In3GaAs3Bi (Amm2)

In3GaAs3Bi was derived from In3GaAs3Sb (Amm2; itself made from InAs by substitution) by replacing Sb by Bi.

The geometry is from PBEsol (our DFT code, 420 eV cutoff) under symmetry constraints. Values from the machine-learned potential MACE-MPA-0 and PW91 (GPAW) follow a separate relaxation.

Computing times, on virtual CPUs of a shared Intel Xeon (Granite Rapids) server
Method | k-points | One run
PBEsol (our DFT code) | 6×4×4 | 2.7 min on 1 CPU
PW91 (GPAW) | 6×4×4 | not given
r2SCAN+D3(BJ)-ATM (our DFT code) | 6×4×4 | 2.2 min on 1 CPU
MACE-MPA-0 | n/a | under 1 s on 1 CPU
One run is the wall time to compute the 8-atom cell from scratch, at fixed geometry with those k-points, plus any analysis of its bands, orbitals and charges, which differs between methods.

Orthorhombic, Amm2 (No. 38), with a = 4.294 Å, b = 8.719 Å, c = 12.422 Å
Ga 2b (1/2, 0, 0.8779)
As 2a (0, 0, 0.9911), 4e (1/2, 0.263, 0.2547)
In 4d (0, 0.234, 0.1307), 2b (1/2, 0, 0.3571)
Bi 2a (0, 0, 0.5032)

Ga has 4 As at 2.57 Å.

Property | PBEsol | MACE-MPA-0 | PW91
Formation energy (eV/atom) | −0.073 | −0.119 | −0.135
Volume per atom (Å³) | 29.07 | 30.91 | 30.38
Bulk modulus (GPa) | 49 | 42 | n/a
Shear modulus (GPa) | 21 | 15 | n/a
Debye temperature from elasticity (K) | 201 | 170 | n/a
Highest TO phonon at Γ (cm⁻¹) | 209 | 200 | n/a

It has no band gap in PBEsol. The tight-binding model GFN1-xTB has no result, as it failed a test of convergence.

At 0 K, PBEsol finds no imaginary vibration at the zone centre.